Monoclinic Mg2HgSe3 from first principles

The starting structure is a calculated one from the Alexandria database (agm005664285).

How was it computed?
Structure relaxed by HSE06 in our DFT code. Also run on that structure: r2SCAN+SOC (our DFT code). Relaxed separately: r2SCAN (our DFT code).

Computing times, on virtual CPUs of a shared AMD EPYC server
Method | k-points | One run
HSE06 (our DFT code) | 4×4×4 | 3.5 min on 4 CPUs
HSE06 (VASP) | 2×2×2 | not given
r2SCAN (our DFT code) | 4×4×4 | 2.5 min on 1 CPU
r2SCAN+SOC (our DFT code) | 4×4×4 | 62 s on 4 CPUs
MVS (VASP) | 4×4×4 | not given
One run is the wall time to compute the 12-atom cell from scratch, at fixed geometry with those k-points, plus any analysis of its bands, orbitals and charges, which differs between methods. Semilocal runs correct the energies, forces and stresses of HSE06 (VASP) for a coarse k-mesh, and a single run's time leaves them out.

Where are the atoms?
{"space_group": "Cc (No. 9)", "abc_angstrom": [7.373, 12.768, 7.396], "angles": [90, 109.62, 90], "sites": [["Mg", "4a", 0.0004, 0.0823, 0.0001], ["Mg", "4a", 0.0039, 0.249, 0.5004], ["Se", "4a", 0.3713, 0.0873, 0.117], ["Se", "4a", 0.3746, 0.7436, 0.1304], ["Se", "4a", 0.3882, 0.4163, 0.1303], ["Hg", "4a", 0.0032, 0.4138, 0]]}

Mg has 4 Se at 2.58 Å; Hg has 4 Se at 2.67 to 2.68 Å.

What does the calculation predict?
Property | HSE06 | r2SCAN | r2SCAN+SOC
Band gap (eV) | 2.15 | 1.73 | 1.63
Formation energy (eV/atom) | −1.041 | −1.054 | n/a
Volume per atom (Å³) | 27.33 | 27.28 | n/a
Harmonic-mean electron mass (m_e) | n/a | 0.182 | 0.179
Harmonic-mean hole mass (m_e) | n/a | n/a | 0.45

In HSE06 the gap is direct; the valence edge is mainly Se p; the conduction edge is mainly Se s and Hg s. Local-orbital LDA in the program CP2K disagrees on the band gap, giving 1.00 eV.

What is known of its stability?
At 0 K, PBEsol in our DFT code finds no imaginary vibration at the zone centre.